Trigonal ScInN2 from first principles

The starting structure is that of InN (P6_3mc), with 1/2 of the In replaced by Sc in one ordered arrangement.

The geometry is from PBEsol (our DFT code, 420 eV cutoff) under symmetry constraints. Single-point runs followed with the hybrid PBEsol0 (our DFT code) and r2SCAN (our DFT code). Values from the machine-learned potential PET-OMAD-S follow a separate relaxation.

Computing times, on virtual CPUs of a shared Intel Xeon (Granite Rapids) server
Method | k-points | One run
PBEsol (our DFT code) | 8×8×2 | 63 s on 1 CPU
r2SCAN (our DFT code) | 8×8×2 | 35 s on 1 CPU
PBEsol0 (our DFT code) | 4×4×1 | 1.7 min on 1 CPU
PET-OMAD-S | n/a | under 1 s on 1 CPU
One run is the wall time to compute the 12-atom cell from scratch, at fixed geometry with those k-points, plus any analysis of its bands, orbitals and charges, which differs between methods.

The crystal is trigonal (P3m1). Its primitive cell in POSCAR format:
ScInN2
1.0
3.5966 0 0
-1.7983 3.1148 0
0 0 15.5195
N Sc In
6 3 3
Direct
0 0 0.3187
0.6667 0.3333 0.141
0 0 0.6216
0.6667 0.3333 0.4693
0 0 0.9621
0.6667 0.3333 0.7836
0 0 0.4889
0.6667 0.3333 0.3367
0.6667 0.3333 0.6465
0 0 0.1759
0.6667 0.3333 0.9974
0 0 0.8183

Sc has 4 N at 2.06 to 2.13 Å; In has 4 N at 2.15 to 2.23 Å.

Property | Method and value
Band gap (eV) | PBEsol gives 0.89, PBEsol0 gives 2.38, r2SCAN gives 1.16
Formation energy (eV/atom) | PBEsol gives −0.893, PET-OMAD-S gives −0.914
Volume per atom (Å³) | PBEsol gives 14.49, PET-OMAD-S gives 14.51
Bulk modulus (GPa) | PBEsol gives 113, PET-OMAD-S gives 102
Harmonic-mean electron mass (m_e) | PBEsol gives 0.190, r2SCAN gives 0.218
Harmonic-mean hole mass (m_e) | PBEsol gives 0.57, r2SCAN gives 0.66

In PBEsol the gap is direct; the valence edge is mainly N p; the conduction edge is mainly In s, N s and N p. Local-orbital LDA in the program CP2K disagrees on the formation energy, giving −1.153 eV/atom.

At 0 K, PBEsol finds no imaginary vibration at the zone centre.